Rb6BrCl3F2 (Amm2)

Rb6BrCl3F2 was built from AgF (Fm-3m) by replacing 66.7% of the F by Cl in an ordered pattern, then replacing Ag by Na, then replacing 25% of the Cl by Br in an ordered pattern, then replacing Na by Rb.

VASP relaxed the cell in PBEsol, with PBE PAW potentials (F, Cl, Br, Rb_sv), a 520 eV cutoff, Gaussian smearing of 0.02 eV. That geometry also served for the hybrid HSE06@PBE (GPAW). A copy was also relaxed with the machine-learned potential SevenNet-0.

Computing times, on virtual CPUs of a shared server
Method | k-points | One run
PBEsol (VASP) | 3×4×3 | not given
HSE06@PBE (GPAW) | 2×2×2 | 2.2 min on 4 CPUs
SevenNet-0 | n/a | under 1 s on 1 CPU
One run is the wall time to compute the 12-atom cell from scratch, at fixed geometry with those k-points, plus any analysis of its bands, orbitals and charges, which differs between methods.

A machine-learned potential finds that this structure, once disturbed, distorts and gains at least 13 meV per atom. The formation energy's elemental references include the Br2 molecule.

The crystal is orthorhombic, Amm2 (No. 38), with a = 6.420 Å, b = 6.423 Å, c = 18.698 Å. Its sites are Br 2a (0, 0, 0.8389); Cl 2b (1/2, 0, 0.3331), 2a (0, 0, 0.4984), 2b (1/2, 0, 0.9991); F 2b (1/2, 0, 0.6654), 2a (0, 0, 0.1676); Rb 2a (0, 0, 0.0184), 2b (1/2, 0, 0.5104), 2b (1/2, 0, 0.8185), 2a (0, 0, 0.3194), 2a (0, 0, 0.6645), 2b (1/2, 0, 0.1663).

Method | Band gap (eV) | Formation energy (eV/atom) | Volume per atom (Å³) | Harmonic-mean electron mass (m_e)
PBEsol | 4.46 | −2.125 | 32.13 | 0.451
HSE06@PBE | 5.74 | n/a | n/a | n/a
SevenNet-0 | n/a | −2.147 | 34.21 | n/a

In PBEsol the gap is direct; the valence edge is mainly Br p.

At 0 K, SevenNet-0 finds it unstable, with imaginary vibration at the zone centre (down to 54i cm⁻¹).